Crystal record: CsGdHgSe3 (Cmcm)

The starting structure is Materials Project mp-22291.

VASP relaxed the atoms and the lattice in PBE+U, with PBE PAW potentials (Se, Cs_sv, Gd, Hg), a 520 eV cutoff, Gaussian smearing of 0.05 eV, U = 6 eV on Gd f and 5×5×2 k-points along the computed cell's own vectors. The spins are collinear and spin–orbit coupling is left out, so no moment has an orbital part. An atom's moment is the part within a sphere round it, so the atoms' moments needn't add up to the cell's. In a test, a search of spin orders like the one below ended with antiparallel spins for three in four known antiferromagnets, and with parallel ones for seven in eight ferromagnets.

Computing times, on virtual CPUs of a shared Intel Xeon server
Method | k-points | Work | Runs | Total CPU time
PBE+U (VASP) | 5×5×2 | 1 cell of 12 atoms, relaxed | 6 | 15 h
A total includes any relaxation, mostly from another method's geometry, and further runs for band edges, spin states, other properties or references, whose cells and meshes can differ.

The PBE+U formation energy is against the pure elements, each relaxed by the same method. It includes the fitted corrections of Wang et al. (2021) that the Materials Project uses: −0.472 eV for each Se. In a test on known compounds, such values lay typically 0.05 eV per atom from measured enthalpies, and over 0.18 in one case of ten. It doesn't show whether the crystal is stable against other compounds.

Net spin moment of the 12-atom cell: PBE+U gives 14.00 μB
Formation energy: PBE+U gives −1.465 eV/atom
Volume: PBE+U gives 33.39 Å³ per atom

In PBE+U the state given has parallel spins, and a gap at the computed k-points. Its spins started with sizes of 7 μB on Gd. The crystal was first relaxed from a start with parallel spins, and two other patterns of signs were then tried at that geometry. The first state is the one given. The nearest other had antiparallel spins that cancel, and lay within 1 meV per atom of Gd of it, above or below. So small a difference leaves the true order open. The relaxation kept the symmetry of the atoms and their starting spins. Any distortions of under 0.02 Å were then averaged out.

The crystal is orthorhombic (Cmcm). Its 12-atom cell in JSON:
{"lattice_angstrom": [[-4.3461, 0.0, 0.0], [-2.173, 8.1922, 0.0], [0.0, 0.0, -11.2544]], "species": ["Se", "Se", "Se", "Se", "Se", "Se", "Cs", "Cs", "Gd", "Gd", "Hg", "Hg"], "fractional": [[0.0612, 0.8776, 0.75], [0.9388, 0.1224, 0.25], [0.6189, 0.7622, 0.4568], [0.6189, 0.7622, 0.0432], [0.3811, 0.2378, 0.9568], [0.3811, 0.2378, 0.5432], [0.7449, 0.5102, 0.75], [0.2551, 0.4898, 0.25], [0.0, 0.0, 0.5], [0.0, 0.0, 0.0], [0.5441, 0.9119, 0.25], [0.4559, 0.0881, 0.75]]}

Spin moments in μB, in the same order of atoms:
PBE+U: −0.02 −0.02 −0.02 −0.02 −0.02 −0.02 0.00 0.00 6.87 6.87 0.00 0.00

The measured lattice constant a is 4.2763 Å at 153 K (Mitchell et al., 2003), while PBE+U gives 4.346 Å. The measured lattice constant b is 15.877 Å at 153 K (Mitchell et al., 2003), while PBE+U gives 16.384 Å. The measured lattice constant c is 11.114 Å at 153 K (Mitchell et al., 2003), while PBE+U gives 11.254 Å.